Relaxed structures: La2RhSe

In La2RhSe, one Se atom in 7 was replaced by S or Cl. All runs used one cell of 28 atoms, in which the atoms and the lattice relaxed.

La2RhSe (R-3m), relaxed in PBEsol:
{"group": "R-3m", "cell": {"a": 4.12, "c": 21.722}, "sites": [["La", "6c", 0, 0, 0.2576], ["Rh", "3a", 0, 0, 0], ["Se", "3b", 0, 0, 0.5]]}

S substituting for Se in La2RhSe (R-3m), 1 in 7, relaxed in r2SCAN:
{"group": "R-3", "cell": {"a": 11.048, "c": 21.923}, "sites": [["La", "6c", 0, 0, 0.2585], ["La", "18f", 0.0469, 0.2336, 0.41], ["La", "18f", 0.0482, 0.239, 0.9251], ["Rh", "3a", 0, 0, 0], ["Rh", "18f", 0.0462, 0.2373, 0.6662], ["S", "3b", 0, 0, 0.5], ["Se", "18f", 0.0479, 0.2383, 0.1666]]}

S substituting for Se in La2RhSe (R-3m), 1 in 7, relaxed in PBEsol:
{"group": "R-3", "cell": {"a": 10.88, "c": 21.651}, "sites": [["La", "6c", 0, 0, 0.2422], ["La", "18f", 0.0463, 0.8131, 0.9105], ["La", "18f", 0.0485, 0.8094, 0.4245], ["Rh", "3b", 0, 0, 0.5], ["Rh", "18f", 0.0458, 0.8084, 0.1664], ["S", "3a", 0, 0, 0], ["Se", "18f", 0.0482, 0.8099, 0.6666]]}

Cl substituting for Se in La2RhSe (R-3m), 1 in 7, relaxed in r2SCAN:
{"group": "R-3", "cell": {"a": 11.026, "c": 22.173}, "sites": [["Cl", "3b", 0, 0, 0.5], ["La", "6c", 0, 0, 0.258], ["La", "18f", 0.0478, 0.2377, 0.9247], ["La", "18f", 0.0486, 0.2425, 0.4063], ["Rh", "3a", 0, 0, 0], ["Rh", "18f", 0.0471, 0.2375, 0.6666], ["Se", "18f", 0.0498, 0.2409, 0.1669]]}

Cl substituting for Se in La2RhSe (R-3m), 1 in 7, relaxed in PBEsol:
{"group": "R-3", "cell": {"a": 10.858, "c": 21.883}, "sites": [["Cl", "3b", 0, 0, 0.5], ["La", "6c", 0, 0, 0.2575], ["La", "18f", 0.048, 0.2377, 0.9241], ["La", "18f", 0.0485, 0.2415, 0.4072], ["Rh", "3a", 0, 0, 0], ["Rh", "18f", 0.0474, 0.2376, 0.6664], ["Se", "18f", 0.0496, 0.2407, 0.1668]]}
